Relaxed structures: TiMoC

A uniaxial stress strained TiMoC along [0001]. Positive strain is tensile. The atoms and the rest of the lattice relaxed, so that the only stress is the imposed one.

TiMoC (P3m1), -0.5% uniaxial strain along [0001], relaxed in PBEsol (VASP):
{"group": "P3m1", "cell": {"a": 2.991, "c": 4.753}, "sites": [["C", "1a", 0, 0, 0.9985], ["Mo", "1b", "1/3", "2/3", 0.2529], ["Ti", "1c", "2/3", "1/3", 0.7486]]}

TiMoC (P3m1), +0.5% uniaxial strain along [0001], relaxed in PBEsol (VASP):
{"group": "P3m1", "cell": {"a": 2.984, "c": 4.801}, "sites": [["C", "1a", 0, 0, 0.9985], ["Mo", "1b", "1/3", "2/3", 0.2522], ["Ti", "1c", "2/3", "1/3", 0.7493]]}

TiMoC (P3m1), +1% uniaxial strain along [0001], relaxed in PBEsol (VASP):
{"group": "P3m1", "cell": {"a": 2.982, "c": 4.824}, "sites": [["C", "1a", 0, 0, 0.9986], ["Mo", "1b", "1/3", "2/3", 0.2518], ["Ti", "1c", "2/3", "1/3", 0.7496]]}

TiMoC (P3m1), +1% uniaxial strain along [0001], other dimensions held, relaxed in PBEsol (VASP):
{"group": "P3m1", "cell": {"a": 2.988, "c": 4.824}, "sites": [["C", "1a", 0, 0, 0.9986], ["Mo", "1b", "1/3", "2/3", 0.2515], ["Ti", "1c", "2/3", "1/3", 0.7499]]}
